Computed properties of CaMgPCl (R-3m)

This crystal was modelled from CaZnAsCl (R-3m) by replacing Zn by Mg, then replacing As by P.

Method
HSE06+D3: hybrid DFT (VASP), gave the structure
r2SCAN+D3(BJ): meta-GGA DFT (our DFT code), relaxed for itself
DD-r2SCANH+SOC: dielectric-dependent hybrid DFT (our DFT code), at the HSE06+D3 geometry
PET-OMAD-S+D3(BJ): machine-learned potential, relaxed for itself

Computing times, on virtual CPUs of a shared AMD EPYC server
Method | k-points | One run
HSE06+D3 (VASP) | 3×3×3 | not given
r2SCAN+D3(BJ) (our DFT code) | 6×6×6 | 53 s on 1 CPU
DD-r2SCANH+SOC (our DFT code) | 3×3×3 | 2.5 min on 2 CPUs
PET-OMAD-S+D3(BJ) | n/a | under 1 s on 1 CPU
One run is the wall time to compute the 8-atom cell from scratch, at fixed geometry with those k-points, plus any analysis of its bands, orbitals and charges, which differs between methods. One run of DD-r2SCANH+SOC (our DFT code) leaves out the run for its permittivity. Semilocal runs correct the energies, forces and stresses of HSE06+D3 (VASP) for a coarse k-mesh, and a single run's time leaves them out.

The formation energy's elemental references include orthorhombic P. HSE06+D3 (VASP): In tests on layered crystals, this functional mostly had a layer's own lattice within 1%, but put the layers 2 to 3% too far apart. DD-r2SCANH is a dielectric-dependent global hybrid on r2SCAN, whose share of exact exchange is 1/ε∞. By the cell's electronic permittivity in r2SCAN, 1/ε∞ is 22.0%. The HSE06+D3 k-mesh is coarse, which can put its gap about 0.1 eV off.

Structure
The crystal is trigonal (R-3m). Its primitive cell in extended XYZ format, in Å:
8
Lattice="2.0929 3.625 0 -2.0929 3.625 0 0 -2.4167 12.5634" pbc="T T T"
Cl 0 0 7.753
Cl 0 4.833 4.81
Ca 0 0 3.486
Ca 0 4.833 9.077
Mg 0 0 11.64
Mg 0 4.833 0.923
P 0 2.417 1.706
P 0 2.417 10.858

Stability
At 0 K, HSE06+D3 finds no imaginary vibration at the zone centre.

Properties
Band gap (eV): HSE06+D3 gives 2.87, r2SCAN+D3(BJ) gives 2.47, DD-r2SCANH+SOC gives 3.61
Formation energy (eV/atom): r2SCAN+D3(BJ) gives −1.766, PET-OMAD-S+D3(BJ) gives −1.575
Volume per atom (Å³): HSE06+D3 gives 23.83, r2SCAN+D3(BJ) gives 23.36, PET-OMAD-S+D3(BJ) gives 21.98
Bulk modulus (GPa): PET-OMAD-S+D3(BJ) gives 40
Harmonic-mean electron mass (m_e): r2SCAN+D3(BJ) gives 0.446
Harmonic-mean hole mass (m_e): r2SCAN+D3(BJ) gives 0.67
Shear modulus (GPa): PET-OMAD-S+D3(BJ) gives 25

In HSE06+D3 the gap is indirect; the valence edge is mainly P p.